Relaxed structures: CuZrF6

In CuZrF6, every Cu atom was replaced by Co or Pd. Each began in the structure of CuZrF6, and the atoms and the lattice relaxed within its symmetry.

CuZrF6 (I4/m), spin-polarized, unstable to distortion according to a learned potential, relaxed in r2SCAN (VASP):
{"group": "I4/m", "cell": {"a": 5.49, "c": 8.345}, "sites": [["Cu", "2a", 0, 0, 0], ["F", "4e", 0, 0, 0.2619], ["F", "8h", 0.1933, 0.2931, 0], ["Zr", "2b", 0, 0, 0.5]]}

CuZrF6 (I4/m), spin-polarized, unstable to distortion according to a learned potential, relaxed in PBEsol (VASP):
{"group": "I4/m", "cell": {"a": 5.603, "c": 8.03}, "sites": [["Cu", "2a", 0, 0, 0], ["F", "4e", 0, 0, 0.2503], ["F", "8h", 0.2131, 0.7152, 0], ["Zr", "2b", 0, 0, 0.5]]}

CoZrF6 (I4/m), spin-polarized, relaxed in PBEsol (VASP):
{"group": "I4/m", "cell": {"a": 5.649, "c": 8.021}, "sites": [["Co", "2a", 0, 0, 0], ["F", "4e", 0, 0, 0.2495], ["F", "8h", 0.2266, 0.2721, 0], ["Zr", "2b", 0, 0, 0.5]]}

PdZrF6 (I4/m), held on the lattice of CuZrF6, relaxed in r2SCAN (VASP):
{"group": "I4/m", "cell": {"a": 5.49, "c": 8.347}, "sites": [["F", "4e", 0, 0, 0.2644], ["F", "8h", 0.1671, 0.3267, 0.5], ["Pd", "2a", 0, 0, 0], ["Zr", "2b", 0, 0, 0.5]]}

PdZrF6 (I4/m), held on the lattice of CuZrF6, relaxed in PBEsol (VASP):
{"group": "I4/m", "cell": {"a": 5.607, "c": 8.026}, "sites": [["F", "4e", 0, 0, 0.252], ["F", "8h", 0.1636, 0.3161, 0.5], ["Pd", "2a", 0, 0, 0], ["Zr", "2b", 0, 0, 0.5]]}
